Relaxed structures: CsKS

Films of CsKS with (110) faces were cut to different thicknesses. Each has the bulk's composition, and bare surfaces. The in-plane lattice was held at the bulk's, and all atoms relaxed.

CsKS (F-43m), relaxed in PBEsol (Quantum ESPRESSO):
{"group": "F-43m", "cell": {"a": 7.713}, "sites": [["Cs", "4c", 0.25, 0.25, 0.25], ["K", "4d", 0.25, 0.25, 0.75], ["S", "4a", 0, 0, 0]]}

The (110) surface of CsKS (F-43m), 5.5 Å film, relaxed in PBEsol (Quantum ESPRESSO):
6
Lattice="7.7131 0 0 0 5.454 0 0 0 15.7374" pbc="T T F"
Cs 5.658 0 6.115
K 2.164 0 6.827
S 3.748 2.727 6.923
S 7.605 0 8.815
K 6.021 2.727 8.91
Cs 1.801 2.727 9.622

The (110) surface of CsKS (F-43m), 8.2 Å film, relaxed in PBEsol (Quantum ESPRESSO):
9
Lattice="7.7131 0 0 0 5.454 0 0 0 18.4747" pbc="T T F"
Cs 5.798 0 6.26
S 3.818 2.727 6.688
K 2.216 0 6.822
S 7.553 0 9.237
Cs 1.7 2.727 9.237
K 5.65 2.727 9.237
K 2.216 0 11.653
S 3.818 2.727 11.787
Cs 5.798 0 12.214

The (110) surface of CsKS (F-43m), 10.9 Å film, relaxed in PBEsol (Quantum ESPRESSO):
12
Lattice="7.7131 0 0 0 5.454 0 0 0 21.2121" pbc="T T F"
Cs 5.755 0 6.114
K 2.197 0 6.837
S 3.82 2.727 6.764
S 7.594 0 8.97
K 5.807 2.727 9.08
Cs 1.824 2.727 9.439
Cs 5.681 0 11.773
K 1.95 0 12.132
S 3.737 2.727 12.242
S 7.676 0 14.448
K 6.053 2.727 14.375
Cs 1.898 2.727 15.099

The (110) surface of CsKS (F-43m), 13.7 Å film, relaxed in PBEsol (Quantum ESPRESSO):
15
Lattice="7.7131 0 0 0 5.454 0 0 0 23.9494" pbc="T T F"
Cs 5.821 0 6.204
S 3.86 2.727 6.737
K 2.243 0 6.853
S 7.611 0 9.116
K 5.705 2.727 9.224
Cs 1.787 2.727 9.316
K 1.937 0 11.975
Cs 5.773 0 11.975
S 3.799 2.727 11.975
Cs 1.787 2.727 14.633
K 5.705 2.727 14.725
S 7.611 0 14.833
K 2.243 0 17.097
S 3.86 2.727 17.212
Cs 5.821 0 17.745
